Relaxed structures: MgTiTa

Films of MgTiTa with (110) faces were cut to different thicknesses. Each has the bulk's composition, and bare surfaces. Indices refer to the conventional cell of the ordered crystal (P4/nmm). The in-plane lattice was held at the bulk's, and all atoms relaxed.

The (110) surface of MgTiTa (P4/nmm), 4.6 Å film, relaxed in r2SCAN:
12
Lattice="10.6774 0 0 0 4.6459 0 0 0 15.3042" pbc="T T F"
Mg 1.036 1.161 6.508
Ta 4.62 1.161 6.546
Ta 6.057 3.484 6.546
Mg 9.641 3.484 6.508
Ti 7.652 1.161 6.691
Ti 3.025 3.484 6.691
Ti 3.025 1.161 8.613
Ti 7.652 3.484 8.613
Ta 6.057 1.161 8.758
Mg 9.641 1.161 8.796
Mg 1.036 3.484 8.796
Ta 4.62 3.484 8.758

The (110) surface of MgTiTa (P4/nmm), 4.6 Å film, relaxed in PBEsol:
12
Lattice="10.6203 0 0 0 4.6126 0 0 0 15.3042" pbc="T T F"
Mg 1.052 1.153 6.473
Mg 9.569 3.459 6.473
Ta 4.579 1.153 6.553
Ta 6.041 3.459 6.553
Ti 7.611 1.153 6.718
Ti 3.009 3.459 6.718
Ti 3.009 1.153 8.586
Ti 7.611 3.459 8.586
Ta 6.041 1.153 8.751
Mg 9.569 1.153 8.831
Mg 1.052 3.459 8.831
Ta 4.579 3.459 8.751

The (110) surface of MgTiTa (P4/nmm), 6.9 Å film, relaxed in r2SCAN:
18
Lattice="10.6774 0 0 0 4.6459 0 0 0 17.6083" pbc="T T F"
Mg 1.021 1.161 6.542
Mg 9.657 3.484 6.542
Ta 4.645 1.161 6.551
Ti 7.603 1.161 6.584
Ti 3.074 3.484 6.584
Ta 6.032 3.484 6.551
Ti 3.007 1.161 8.804
Ta 6.156 1.161 8.804
Mg 9.621 1.161 8.804
Mg 1.056 3.484 8.804
Ta 4.521 3.484 8.804
Ti 7.67 3.484 8.804
Ti 7.603 1.161 11.024
Ti 3.074 3.484 11.024
Mg 1.021 1.161 11.067
Ta 4.645 1.161 11.057
Ta 6.032 3.484 11.057
Mg 9.657 3.484 11.067

The (110) surface of MgTiTa (P4/nmm), 6.9 Å film, relaxed in PBEsol:
18
Lattice="10.6203 0 0 0 4.6126 0 0 0 17.6083" pbc="T T F"
Mg 1.038 1.153 6.516
Mg 9.582 3.459 6.516
Ta 4.61 1.153 6.577
Ti 7.552 1.153 6.598
Ti 3.068 3.459 6.598
Ta 6.011 3.459 6.577
Ti 2.985 1.153 8.804
Ta 6.126 1.153 8.804
Mg 9.563 1.153 8.804
Mg 1.057 3.459 8.804
Ta 4.494 3.459 8.804
Ti 7.635 3.459 8.804
Ta 4.61 1.153 11.031
Ti 7.552 1.153 11.011
Ti 3.068 3.459 11.011
Ta 6.011 3.459 11.031
Mg 1.038 1.153 11.093
Mg 9.582 3.459 11.093

The (110) surface of MgTiTa (P4/nmm), 9.2 Å film, relaxed in r2SCAN:
24
Lattice="10.6774 0 0 0 4.6459 0 0 0 19.9125" pbc="T T F"
Mg 1.005 1.161 6.477
Mg 9.672 3.484 6.477
Ta 4.655 1.161 6.567
Ti 7.617 1.161 6.593
Ti 3.06 3.484 6.593
Ta 6.022 3.484 6.567
Ti 2.98 1.161 8.697
Ti 7.697 3.484 8.697
Ta 6.167 1.161 8.841
Mg 9.642 1.161 8.803
Mg 1.035 3.484 8.803
Ta 4.51 3.484 8.841
Mg 1.035 1.161 11.11
Ta 4.51 1.161 11.072
Ta 6.167 3.484 11.072
Mg 9.642 3.484 11.11
Ti 7.697 1.161 11.215
Ti 2.98 3.484 11.215
Ti 3.06 1.161 13.319
Ta 6.022 1.161 13.345
Ta 4.655 3.484 13.345
Ti 7.617 3.484 13.319
Mg 9.672 1.161 13.435
Mg 1.005 3.484 13.435

The (110) surface of MgTiTa (P4/nmm), 9.2 Å film, relaxed in PBEsol:
24
Lattice="10.6203 0 0 0 4.6126 0 0 0 19.9125" pbc="T T F"
Mg 1.023 1.153 6.47
Mg 9.597 3.459 6.47
Ta 4.617 1.153 6.598
Ti 7.572 1.153 6.628
Ti 3.048 3.459 6.628
Ta 6.003 3.459 6.598
Ti 2.967 1.153 8.688
Ti 7.654 3.459 8.688
Mg 9.573 1.153 8.811
Mg 1.047 3.459 8.811
Ta 6.133 1.153 8.852
Ta 4.487 3.459 8.852
Mg 1.047 1.153 11.101
Ta 4.487 1.153 11.061
Ta 6.133 3.459 11.061
Mg 9.573 3.459 11.101
Ti 7.654 1.153 11.224
Ti 2.967 3.459 11.224
Ti 3.048 1.153 13.284
Ta 6.003 1.153 13.315
Ta 4.617 3.459 13.315
Ti 7.572 3.459 13.284
Mg 9.597 1.153 13.443
Mg 1.023 3.459 13.443
